Relaxed structures: LaRhP

In LaRhP, every Rh atom was replaced by Co, Pd or Ir. Each began in the structure of LaRhP, and the atoms and the lattice relaxed within its symmetry.

LaRhP (I41md), relaxed in BEEF-vdW (VASP):
{"group": "I4_1md", "cell": {"a": 4.145, "c": 14.556}, "sites": [["La", "4a", 0, 0, 0.0001], ["P", "4a", 0, 0, 0.4206], ["Rh", "4a", 0, 0, 0.5866]]}

LaRhP (I41md), relaxed in LDA (VASP):
{"group": "I4_1md", "cell": {"a": 4.076, "c": 14.157}, "sites": [["La", "4a", 0, 0, 0.9997], ["P", "4a", 0, 0, 0.4204], ["Rh", "4a", 0, 0, 0.5872]]}

LaCoP (I41md), relaxed in PBEsol (our DFT code):
{"group": "I4_1md", "cell": {"a": 4.027, "c": 13.444}, "sites": [["Co", "4a", 0, 0, 0.5889], ["La", "4a", 0, 0, 0.9986], ["P", "4a", 0, 0, 0.4197]]}

LaCoP (I41md), relaxed in LDA (VASP):
{"group": "I4_1md", "cell": {"a": 4.003, "c": 13.34}, "sites": [["Co", "4a", 0, 0, 0.589], ["La", "4a", 0, 0, 0.9985], ["P", "4a", 0, 0, 0.4198]]}

LaCoP (I41md), relaxed in r2SCAN+rVV10 (our DFT code) (doubtful: a missing or small moment may come from starting with too little spin, or none):
{"group": "I4_1md", "cell": {"a": 4.061, "c": 13.547}, "sites": [["Co", "4a", 0, 0, 0.5891], ["La", "4a", 0, 0, 0.9984], ["P", "4a", 0, 0, 0.4198]]}

LaCoP (I41md), relaxed in optB88-vdW (SIESTA):
{"group": "I4_1md", "cell": {"a": 4.088, "c": 13.662}, "sites": [["Co", "4a", 0, 0, 0.589], ["La", "4a", 0, 0, 0.9987], ["P", "4a", 0, 0, 0.4195]]}

LaPdP (I41md), relaxed in PBEsol (our DFT code):
{"group": "I4_1md", "cell": {"a": 4.111, "c": 14.595}, "sites": [["La", "4a", 0, 0, 0.0015], ["P", "4a", 0, 0, 0.4197], ["Pd", "4a", 0, 0, 0.5861]]}

LaPdP (I41md), relaxed in BEEF-vdW (VASP):
{"group": "I4_1md", "cell": {"a": 4.164, "c": 14.97}, "sites": [["La", "4a", 0, 0, 0.0012], ["P", "4a", 0, 0, 0.4203], ["Pd", "4a", 0, 0, 0.5858]]}

LaPdP (I41md), relaxed in LDA (VASP):
{"group": "I4_1md", "cell": {"a": 4.085, "c": 14.51}, "sites": [["La", "4a", 0, 0, 0.0015], ["P", "4a", 0, 0, 0.4197], ["Pd", "4a", 0, 0, 0.5861]]}

LaPdP (I41md), relaxed in r2SCAN+rVV10 (our DFT code):
{"group": "I4_1md", "cell": {"a": 4.139, "c": 14.735}, "sites": [["La", "4a", 0, 0, 0.0017], ["P", "4a", 0, 0, 0.4196], ["Pd", "4a", 0, 0, 0.586]]}

LaPdP (I41md), relaxed in HSE06 (our DFT code):
{"group": "I4_1md", "cell": {"a": 4.14, "c": 14.782}, "sites": [["La", "4a", 0, 0, 0.0017], ["P", "4a", 0, 0, 0.4196], ["Pd", "4a", 0, 0, 0.5859]]}

LaPdP (I41md), relaxed in optB88-vdW (SIESTA):
{"group": "I4_1md", "cell": {"a": 4.169, "c": 14.946}, "sites": [["La", "4a", 0, 0, 0.0017], ["P", "4a", 0, 0, 0.42], ["Pd", "4a", 0, 0, 0.5856]]}

LaIrP (I41md), relaxed in LDA (VASP):
{"group": "I4_1md", "cell": {"a": 4.098, "c": 14.171}, "sites": [["Ir", "4a", 0, 0, 0.5876], ["La", "4a", 0, 0, 0.9991], ["P", "4a", 0, 0, 0.4206]]}

LaIrP (I41md), relaxed in r2SCAN+rVV10 (our DFT code):
{"group": "I4_1md", "cell": {"a": 4.148, "c": 14.257}, "sites": [["Ir", "4a", 0, 0, 0.5878], ["La", "4a", 0, 0, 0.9992], ["P", "4a", 0, 0, 0.4203]]}

LaIrP (I41md), relaxed in optB88-vdW (SIESTA):
{"group": "I4_1md", "cell": {"a": 4.178, "c": 14.44}, "sites": [["Ir", "4a", 0, 0, 0.5874], ["La", "4a", 0, 0, 0.9996], ["P", "4a", 0, 0, 0.4203]]}

LaCoP (I41md), held on the lattice of LaRhP, spin-polarized, relaxed in r2SCAN (our DFT code):
{"group": "I4_1md", "cell": {"a": 4.144, "c": 14.362}, "sites": [["Co", "4a", 0, 0, 0.5838], ["La", "4a", 0, 0, 0.0017], ["P", "4a", 0, 0, 0.4218]]}

LaCoP (I41md), held on the lattice of LaRhP, spin-polarized, relaxed in PBEsol (our DFT code):
{"group": "I4_1md", "cell": {"a": 4.1, "c": 14.218}, "sites": [["Co", "4a", 0, 0, 0.588], ["La", "4a", 0, 0, 0.9996], ["P", "4a", 0, 0, 0.4197]]}

LaCoP (I41md), held on the lattice of LaRhP, spin-polarized, relaxed in LDA (VASP):
{"group": "I4_1md", "cell": {"a": 4.076, "c": 14.156}, "sites": [["Co", "4a", 0, 0, 0.5879], ["La", "4a", 0, 0, 0.9995], ["P", "4a", 0, 0, 0.4199]]}

LaCoP (I41md), held on the lattice of LaRhP, spin-polarized, relaxed in r2SCAN+rVV10 (our DFT code):
{"group": "I4_1md", "cell": {"a": 4.129, "c": 14.324}, "sites": [["Co", "4a", 0, 0, 0.5839], ["La", "4a", 0, 0, 0.0018], ["P", "4a", 0, 0, 0.4216]]}

LaCoP (I41md), held on the lattice of LaRhP, spin-polarized, relaxed in HSE06 (our DFT code):
{"group": "I4_1md", "cell": {"a": 4.112, "c": 14.389}, "sites": [["Co", "4a", 0, 0, 0.5836], ["La", "4a", 0, 0, 0.002], ["P", "4a", 0, 0, 0.4216]]}

LaCoP (I41md), held on the lattice of LaRhP, spin-polarized, relaxed in optB88-vdW (SIESTA):
{"group": "I4_1md", "cell": {"a": 4.155, "c": 14.549}, "sites": [["Co", "4a", 0, 0, 0.5874], ["La", "4a", 0, 0, 0.0005], ["P", "4a", 0, 0, 0.4194]]}
